Relaxed structures: Ag2ZnCl4

In Ag2ZnCl4, a fraction x of the Ag atoms was replaced by Au. Every composition used one cell of 7 atoms with 2 of these sites, and the atoms and the lattice relaxed.

Ag2ZnCl4 (I-4), relaxed in r2SCAN+D4 (our DFT code):
{"group": "I-4", "cell": {"a": 5.703, "c": 10.598}, "sites": [["Ag", "2a", 0, 0, 0], ["Ag", "2d", 0, 0.5, 0.75], ["Cl", "8g", 0.2007, 0.2505, 0.3737], ["Zn", "2b", 0, 0, 0.5]]}

AgAuZnCl4 (I-4), unstable to distortion according to a learned potential, relaxed in r2SCAN (our DFT code):
{"group": "I-4", "cell": {"a": 5.665, "c": 11.011}, "sites": [["Ag", "2d", 0, 0.5, 0.75], ["Au", "2a", 0, 0, 0], ["Cl", "8g", 0.2041, 0.2489, 0.3766], ["Zn", "2b", 0, 0, 0.5]]}

AgAuZnCl4 (I-4), unstable to distortion according to a learned potential, relaxed in PBEsol (our DFT code):
{"group": "I-4", "cell": {"a": 5.562, "c": 11.136}, "sites": [["Ag", "2d", 0, 0.5, 0.75], ["Au", "2a", 0, 0, 0], ["Cl", "8g", 0.2103, 0.2479, 0.3771], ["Zn", "2b", 0, 0, 0.5]]}

AgAuZnCl4 (I-4), unstable to distortion according to a learned potential, relaxed in r2SCAN+D4 (our DFT code):
{"group": "I-4", "cell": {"a": 5.656, "c": 10.667}, "sites": [["Ag", "2d", 0, 0.5, 0.75], ["Au", "2a", 0, 0, 0], ["Cl", "8g", 0.1994, 0.2536, 0.3738], ["Zn", "2b", 0, 0, 0.5]]}

AgAuZnCl4 (I-4), unstable to distortion according to a learned potential, relaxed in TM (VASP) (doubtful: it relaxed to a cell whose proportions differ from the given one's by over 8%):
{"group": "I-4", "cell": {"a": 5.777, "c": 9.797}, "sites": [["Ag", "2d", 0, 0.5, 0.75], ["Au", "2a", 0, 0, 0], ["Cl", "8g", 0.1942, 0.2594, 0.3689], ["Zn", "2b", 0, 0, 0.5]]}

Au2ZnCl4 (I-4), unstable to distortion according to a learned potential, relaxed in PBEsol (our DFT code):
{"group": "I-4", "cell": {"a": 5.569, "c": 10.943}, "sites": [["Au", "2a", 0, 0, 0], ["Au", "2d", 0, 0.5, 0.75], ["Cl", "8g", 0.2087, 0.2497, 0.3752], ["Zn", "2b", 0, 0, 0.5]]}

Au2ZnCl4 (I-4), unstable to distortion according to a learned potential, relaxed in TM (VASP) (doubtful: it relaxed to a cell whose proportions differ from the given one's by over 8%):
{"group": "I-4", "cell": {"a": 5.793, "c": 9.635}, "sites": [["Au", "2a", 0, 0, 0], ["Au", "2d", 0, 0.5, 0.75], ["Cl", "8g", 0.1932, 0.2599, 0.3671], ["Zn", "2b", 0, 0, 0.5]]}
